Relaxed structures: CrSe

In CrSe, every Se atom was replaced by B, S or Te. Each began in the structure of CrSe, and the atoms and the lattice relaxed within its symmetry.

CrSe (P63/mmc), spin-polarized, relaxed in PBEsol (VASP):
{"group": "P6_3/mmc", "cell": {"a": 3.68, "c": 5.819}, "sites": [["Cr", "2a", 0, 0, 0], ["Se", "2d", "1/3", "2/3", 0.75]]}

CrSe (P63/mmc), spin-polarized, relaxed in LDA (GPAW):
{"group": "P6_3/mmc", "cell": {"a": 3.581, "c": 5.588}, "sites": [["Cr", "2a", 0, 0, 0], ["Se", "2d", "1/3", "2/3", 0.75]]}

CrSe (P63/mmc), spin-polarized, relaxed in MS0 (VASP):
{"group": "P6_3/mmc", "cell": {"a": 3.782, "c": 6.185}, "sites": [["Cr", "2a", 0, 0, 0], ["Se", "2d", "1/3", "2/3", 0.75]]}

CrSe (P63/mmc), spin-polarized, relaxed in vdW-DF-cx (SIESTA):
{"group": "P6_3/mmc", "cell": {"a": 3.741, "c": 6.123}, "sites": [["Cr", "2a", 0, 0, 0], ["Se", "2d", "1/3", "2/3", 0.75]]}

CrB (P63/mmc), unstable to distortion according to a learned potential, relaxed in PBEsol (VASP):
{"group": "P6_3/mmc", "cell": {"a": 2.658, "c": 5.829}, "sites": [["B", "2d", "1/3", "2/3", 0.75], ["Cr", "2a", 0, 0, 0]]}

CrB (P63/mmc), unstable to distortion according to a learned potential, relaxed in LDA (GPAW):
{"group": "P6_3/mmc", "cell": {"a": 2.64, "c": 5.784}, "sites": [["B", "2d", "1/3", "2/3", 0.75], ["Cr", "2a", 0, 0, 0]]}

CrB (P63/mmc), unstable to distortion according to a learned potential, relaxed in MS0 (VASP):
{"group": "P6_3/mmc", "cell": {"a": 2.661, "c": 5.832}, "sites": [["B", "2d", "1/3", "2/3", 0.75], ["Cr", "2a", 0, 0, 0]]}

CrB (P63/mmc), unstable to distortion according to a learned potential, relaxed in r2SCAN (GPAW):
{"group": "P6_3/mmc", "cell": {"a": 2.697, "c": 5.778}, "sites": [["B", "2d", "1/3", "2/3", 0.75], ["Cr", "2a", 0, 0, 0]]}

CrB (P63/mmc), unstable to distortion according to a learned potential, relaxed in vdW-DF-cx (SIESTA):
{"group": "P6_3/mmc", "cell": {"a": 2.665, "c": 5.836}, "sites": [["B", "2d", "1/3", "2/3", 0.75], ["Cr", "2a", 0, 0, 0]]}

CrS (P63/mmc), spin-polarized, not the ground state, relaxed in MS0 (VASP) (doubtful):
{"group": "P6_3/mmc", "cell": {"a": 3.512, "c": 5.864}, "sites": [["Cr", "2a", 0, 0, 0], ["S", "2d", "1/3", "2/3", 0.75]]}

CrS (P63/mmc), spin-polarized, not the ground state, relaxed in vdW-DF-cx (SIESTA):
{"group": "P6_3/mmc", "cell": {"a": 3.395, "c": 5.552}, "sites": [["Cr", "2a", 0, 0, 0], ["S", "2d", "1/3", "2/3", 0.75]]}

CrTe (P63/mmc), spin-polarized, relaxed in LDA (GPAW):
{"group": "P6_3/mmc", "cell": {"a": 3.935, "c": 5.727}, "sites": [["Cr", "2a", 0, 0, 0], ["Te", "2d", "1/3", "2/3", 0.75]]}

CrTe (P63/mmc), spin-polarized, relaxed in MS0 (VASP):
{"group": "P6_3/mmc", "cell": {"a": 4.125, "c": 6.295}, "sites": [["Cr", "2a", 0, 0, 0], ["Te", "2d", "1/3", "2/3", 0.75]]}

CrTe (P63/mmc), spin-polarized, relaxed in vdW-DF-cx (SIESTA):
{"group": "P6_3/mmc", "cell": {"a": 4.09, "c": 6.313}, "sites": [["Cr", "2a", 0, 0, 0], ["Te", "2d", "1/3", "2/3", 0.75]]}

CrS (P63/mmc), held on the lattice of CrSe, spin-polarized, relaxed in PBEsol (VASP):
{"group": "P6_3/mmc", "cell": {"a": 3.679, "c": 5.823}, "sites": [["Cr", "2a", 0, 0, 0], ["S", "2d", "1/3", "2/3", 0.75]]}

CrS (P63/mmc), held on the lattice of CrSe, spin-polarized, relaxed in LDA (GPAW):
{"group": "P6_3/mmc", "cell": {"a": 3.582, "c": 5.588}, "sites": [["Cr", "2a", 0, 0, 0], ["S", "2d", "1/3", "2/3", 0.75]]}

CrS (P63/mmc), held on the lattice of CrSe, spin-polarized, relaxed in MS0 (VASP):
{"group": "P6_3/mmc", "cell": {"a": 3.782, "c": 6.184}, "sites": [["Cr", "2a", 0, 0, 0], ["S", "2d", "1/3", "2/3", 0.75]]}

CrS (P63/mmc), held on the lattice of CrSe, spin-polarized, relaxed in vdW-DF-cx (SIESTA):
{"group": "P6_3/mmc", "cell": {"a": 3.741, "c": 6.122}, "sites": [["Cr", "2a", 0, 0, 0], ["S", "2d", "1/3", "2/3", 0.75]]}
